Computed properties of In2ZnSiO4 (C2/m)

This crystal was modelled from Cu2ZnSiO4 (C2/m; itself made from CuInO2 by substitution) by replacing Cu by In.

Method
Structure relaxed by r2SCAN in the program VASP. Relaxed separately: the machine-learned potential MACE-MPA-0 and GAM (VASP).

Computing times, on virtual CPUs of a shared Intel Xeon server
Method | k-points | One run
r2SCAN (VASP) | 14×14×8 | 10 min on 16 CPUs
GAM (VASP) | 14×14×8 | 3 min on 16 CPUs
MACE-MPA-0 | n/a | under 1 s on 1 CPU
One run is the wall time to compute the 8-atom cell from scratch, at fixed geometry with those k-points, plus any analysis of its bands, orbitals and charges, which differs between methods.

GAM is a nonseparable gradient functional of the Minnesota family, made for molecules, including those with transition metals. The density of states is a broadened average over interpolated bands, and can be 20% or more from the value at the Fermi level itself.

Structure
data_In2ZnSiO4
_symmetry_space_group_name_H-M 'C2/m'
_symmetry_Int_Tables_number 12
_cell_length_a 12.95
_cell_length_b 2.876
_cell_length_c 5.229
_cell_angle_alpha 90
_cell_angle_beta 96.4
_cell_angle_gamma 90
loop_
_atom_site_label
_atom_site_fract_x
_atom_site_fract_y
_atom_site_fract_z
O1 0.0756 0 0.1546
O2 0.4264 0 0.2643
Si1 0 0.5 0
In1 0.2541 0 0.2487
Zn1 0 0 0.5

Properties
Property | Method and value
Formation energy (eV/atom) | r2SCAN gives −1.758, MACE-MPA-0 gives −1.632, GAM gives −1.270
Volume per atom (Å³) | r2SCAN gives 12.10, MACE-MPA-0 gives 12.85, GAM gives 12.83
Bulk modulus (GPa) | MACE-MPA-0 gives 120
Density of states at E_F (states/eV per atom) | r2SCAN gives 0.02, GAM gives 0.04

It has no band gap in r2SCAN, and the states at the Fermi level are mainly In p, In s and O p.

Stability
At 0 K, MACE-MPA-0 finds no imaginary vibration in a supercell of 64 atoms.